Relaxed structures: Zr2TiN2

Films of Zr2TiN2 were cut with (001) or (100) faces. Each has the bulk's composition, and bare surfaces. Indices refer to the conventional cell of the ordered crystal (C2/m). The in-plane lattice was held at the bulk's, and all atoms relaxed.

Zr2TiN2 (C2/m), relaxed in r2SCAN+D3(BJ):
{"group": "C2/m", "cell": {"a": 10.124, "b": 4.663, "c": 6.188, "beta": 114.17}, "sites": [["N", "4i", 0.0058, 0.5, 0.2574], ["N", "4i", 0.1718, 0, 0.0888], ["Ti", "4i", 0.1475, 0.5, 0.604], ["Zr", "4i", 0.018, 0, 0.2636], ["Zr", "4i", 0.1734, 0.5, 0.1035]]}

The (001) surface of Zr2TiN2 (C2/m), 11.3 Å film, relaxed in r2SCAN:
20
Lattice="4.6827 0 0 -2.3414 5.0828 0 0 0 23.1871" pbc="T T F"
Ti 2.341 0.144 6.599
N 2.341 1.906 7.24
Zr 0 1.875 7.359
Zr 2.341 3.92 8.201
N 0 4.013 8.153
N 0 0.957 9.261
Zr 2.341 0.958 9.394
Zr 0 2.992 10.245
N 2.341 3.057 10.218
Ti 2.341 4.99 11.015
Ti 2.341 2.507 12.172
Zr 0 4.505 12.942
N 2.341 4.44 12.969
Zr 0 1.456 13.793
N 2.341 1.457 13.926
N 0 3.485 15.034
Zr 2.341 3.577 14.986
Zr 2.341 0.54 15.828
N 0 0.508 15.947
Ti 0 2.27 16.589

The (001) surface of Zr2TiN2 (C2/m), 11.3 Å film, relaxed in PBEsol:
20
Lattice="4.6208 0 0 -2.3104 5.0424 0 0 0 23.1871" pbc="T T F"
Ti 2.31 0.145 6.608
N 2.31 1.919 7.232
Zr 0 1.907 7.376
Zr 2.31 3.914 8.227
N 0 4.008 8.187
N 0 0.966 9.271
Zr 2.31 0.978 9.366
Zr 0 2.983 10.224
N 2.31 3.055 10.231
Ti 2.31 4.968 11.025
Ti 2.31 2.47 12.162
N 2.31 4.382 12.956
Zr 0 4.455 12.963
Zr 0 1.417 13.821
N 2.31 1.429 13.916
N 0 3.43 15.001
Zr 2.31 3.524 14.96
Zr 2.31 0.488 15.811
N 0 0.476 15.955
Ti 0 2.25 16.579

The (001) surface of Zr2TiN2 (C2/m), 11.3 Å film, relaxed in r2SCAN+D3(BJ):
20
Lattice="4.6627 0 0 -2.3313 5.0617 0 0 0 23.1871" pbc="T T F"
Ti 2.331 0.14 6.602
N 2.331 1.9 7.244
Zr 0 1.87 7.363
Zr 2.331 3.908 8.209
N 0 3.997 8.163
N 0 0.955 9.266
Zr 2.331 0.954 9.399
N 2.331 3.046 10.221
Zr 0 2.98 10.252
Ti 2.331 4.974 11.019
Ti 2.331 2.492 12.168
Zr 0 4.486 12.935
N 2.331 4.42 12.966
Zr 0 1.451 13.788
N 2.331 1.449 13.921
N 0 3.47 15.024
Zr 2.331 3.559 14.978
Zr 2.331 0.535 15.824
N 0 0.505 15.943
Ti 0 2.265 16.585

The (100) surface of Zr2TiN2 (C2/m), 9.2 Å film, relaxed in r2SCAN:
20
Lattice="4.6827 0 0 0 6.2131 0 0 0 20.805" pbc="T T F"
Zr 0 4.159 6.559
N 2.341 4.194 6.574
Ti 0 1.014 6.823
N 0 2.565 8.045
Zr 2.341 2.594 7.953
N 0 5.689 8.097
Zr 2.341 5.696 8.094
Ti 0 1.045 9.525
Zr 0 4.069 9.635
N 2.341 4.051 9.644
N 0 2.292 11.161
Zr 2.341 2.274 11.17
Ti 2.341 5.298 11.28
Zr 0 0.647 12.711
N 2.341 0.654 12.708
N 2.341 3.778 12.76
Zr 0 3.749 12.852
Ti 2.341 5.329 13.981
N 0 2.149 14.231
Zr 2.341 2.183 14.246

The (100) surface of Zr2TiN2 (C2/m), 9.2 Å film, relaxed in PBEsol:
20
Lattice="4.6208 0 0 0 6.1894 0 0 0 20.805" pbc="T T F"
Zr 0 4.124 6.599
N 2.31 4.144 6.577
Ti 0 0.981 6.846
Zr 2.31 2.57 7.977
N 0 2.523 8.061
Zr 2.31 5.64 8.1
N 0 5.653 8.115
Ti 0 1.021 9.53
Zr 0 4.028 9.631
N 2.31 4.031 9.646
N 0 2.288 11.159
Zr 2.31 2.291 11.174
Ti 2.31 5.298 11.275
Zr 0 0.678 12.705
N 2.31 0.665 12.69
N 2.31 3.796 12.744
Zr 0 3.749 12.828
Ti 2.31 5.338 13.959
N 0 2.174 14.228
Zr 2.31 2.195 14.206

The (100) surface of Zr2TiN2 (C2/m), 9.2 Å film, relaxed in r2SCAN+D3(BJ):
20
Lattice="4.6627 0 0 0 6.1883 0 0 0 20.805" pbc="T T F"
Zr 0 4.143 6.559
N 2.331 4.179 6.575
Ti 0 1.011 6.825
N 0 2.555 8.05
Zr 2.331 2.582 7.958
N 0 5.666 8.1
Zr 2.331 5.677 8.103
Ti 0 1.038 9.528
N 2.331 4.034 9.646
Zr 0 4.055 9.639
N 0 2.283 11.159
Zr 2.331 2.263 11.166
Ti 2.331 5.279 11.277
Zr 0 0.641 12.702
N 2.331 0.652 12.705
Zr 0 3.736 12.847
N 2.331 3.763 12.755
Ti 2.331 5.307 13.98
N 0 2.139 14.23
Zr 2.331 2.175 14.246
